Relaxed structures: BiAlO3

Superlattices of BiAlO3 and BiScO3 were built with (0001) interfaces. Each has n planes of Al and then n of Sc, and n was varied. Indices refer to the conventional cell of the ordered crystal (R3m). Each stands free: its atoms and lattice relaxed, so the two kinds of layer share one in-plane lattice. The two pure crystals are given unstrained, in the same structure.

BiAlO3 (R3m), unstable to distortion according to a learned potential, relaxed in PBEsol (VASP):
{"group": "R3m", "cell": {"a": 5.355, "c": 6.703}, "sites": [["Al", "3a", 0, 0, 0.9487], ["Bi", "3a", 0, 0, 0.5029], ["O", "9b", 0.011, 0.5055, 0.4252]]}

Bi2ScAlO6 (R3m), 2 + 2 superlattice, unstable to distortion according to a learned potential, relaxed in PBEsol (VASP):
{"group": "R3m", "cell": {"a": 5.567, "c": 28.362}, "sites": [["Al", "3a", 0, 0, 0.2391], ["Al", "3a", 0, 0, 0.9848], ["Bi", "3a", 0, 0, 0.1337], ["Bi", "3a", 0, 0, 0.3807], ["Bi", "3a", 0, 0, 0.6284], ["Bi", "3a", 0, 0, 0.8817], ["O", "9b", 0.003, 0.5015, 0.35], ["O", "9b", 0.0136, 0.5068, 0.604], ["O", "9b", 0.0193, 0.5097, 0.1048], ["O", "9b", 0.0296, 0.5148, 0.8589], ["Sc", "3a", 0, 0, 0.4909], ["Sc", "3a", 0, 0, 0.7349]]}
